TaNbWAl (P4/mmm)

TaNbWAl was built from Ti2WAl (P4/mmm) by replacing Ti by Ta, then making a 2 + 2 superlattice of Ta and Nb (001) planes.

VASP relaxed the cell in r2SCAN, with PBE PAW potentials (Al, Nb_sv, Ta_pv, W_sv), a 450 eV cutoff, Gaussian smearing of 0.1 eV. That geometry also served for MS-B86bl (VASP). A copy was also relaxed with PBEsol (VASP) and the machine-learned potential PET-MAD-S 1.6.

Computing times, on virtual CPUs of a shared Intel Xeon server
Method | k-points | One run
r2SCAN (VASP) | 11×11×3 | not given
r2SCAN (GPAW) | 11×11×3 | 6 min on 2 CPUs
PBEsol (VASP) | 11×11×3 | not given
MS-B86bl (VASP) | 11×11×3 | not given
PET-MAD-S 1.6 | n/a | under 1 s on 1 CPU
One run is the wall time to compute the 8-atom cell from scratch, at fixed geometry with those k-points, plus any analysis of its bands, orbitals and charges, which differs between methods.

MS-B86bl is a meta-GGA “made simple”, meant for molecules on metals. The density of states is a broadened average over interpolated bands, and can be 20% or more from the value at the Fermi level itself.

Property | r2SCAN | PBEsol | PET-MAD-S 1.6 | MS-B86bl
Formation energy (eV/atom) | −0.151 | −0.110 | −0.139 | n/a
Volume per atom (Å³) | 16.85 | 16.56 | 16.77 | n/a
Bulk modulus (GPa) | n/a | n/a | 168 | n/a
Density of states within 0.4 eV of E_F (states/eV per atom) | 0.59 | 0.66 | n/a | 0.65

It has no band gap in r2SCAN, and the states at the Fermi level are mainly Nb d and Ta d.

At 0 K, PET-MAD-S 1.6 finds no imaginary vibration in a supercell of 32 atoms.

The crystal is tetragonal (P4/mmm). Its primitive cell in JSON:
{"lattice_angstrom": [[3.3362, 0.0, 0.0], [0.0, 3.3362, 0.0], [0.0, 0.0, 12.113]], "species": ["Al", "Al", "Nb", "Nb", "Ta", "Ta", "W", "W"], "fractional": [[0.5, 0.5, 0.25], [0.5, 0.5, 0.75], [0.0, 0.0, 0.1232], [0.0, 0.0, 0.3768], [0.0, 0.0, 0.6236], [0.0, 0.0, 0.8764], [0.5, 0.5, 0.9989], [0.5, 0.5, 0.5011]]}